Relaxed structures: KLiSeO4

The Li and Se atoms of KLiSeO4 were arranged in different patterns on the sites that they share. All patterns used one cell of 21 atoms with 6 of these sites, and the atoms and the lattice relaxed.

KLiSeO4 (Imm2), F-43m order, relaxed in r2SCAN:
{"group": "Imm2", "cell": {"a": 5.67, "b": 5.671, "c": 8.027}, "sites": [["K", "2a", 0, 0, 0.9999], ["Li", "2b", 0, 0.5, 0.75], ["O", "4c", 0.2351, 0, 0.3826], ["O", "4d", 0, 0.2351, 0.6175], ["Se", "2a", 0, 0, 0.5]]}

KLiSeO4 (Imm2), Imm2 order, unstable to distortion according to a learned potential, relaxed in PBEsol:
{"group": "Imm2", "cell": {"a": 5.308, "b": 5.772, "c": 28.23}, "sites": [["K", "2a", 0, 0, 0.3606], ["K", "2a", 0, 0, 0.6963], ["K", "2a", 0, 0, 0.9751], ["Li", "2a", 0, 0, 0.1721], ["Li", "2a", 0, 0, 0.824], ["Li", "2b", 0, 0.5, 0.4142], ["O", "4c", 0.134, 0, 0.8846], ["O", "4c", 0.243, 0.5, 0.0157], ["O", "4c", 0.2479, 0.5, 0.7182], ["O", "4d", 0, 0.228, 0.4471], ["O", "4d", 0, 0.2661, 0.7862], ["O", "4d", 0, 0.2729, 0.1348], ["Se", "2a", 0, 0, 0.4833], ["Se", "2b", 0, 0.5, 0.0985], ["Se", "2b", 0, 0.5, 0.7526]]}

KLiSeO4 (I-4m2), unstable to distortion according to a learned potential, relaxed in PBEsol:
{"group": "I-4m2", "cell": {"a": 6.545, "c": 22.734}, "sites": [["K", "2a", 0, 0, 0], ["K", "4e", 0, 0, 0.3753], ["Li", "2b", 0, 0, 0.5], ["Li", "4f", 0, 0.5, 0.5651], ["O", "8i", 0, 0.2022, 0.8916], ["O", "8i", 0, 0.2434, 0.5347], ["O", "8i", 0, 0.2934, 0.2075], ["Se", "2c", 0, 0.5, 0.25], ["Se", "4e", 0, 0, 0.1518]]}
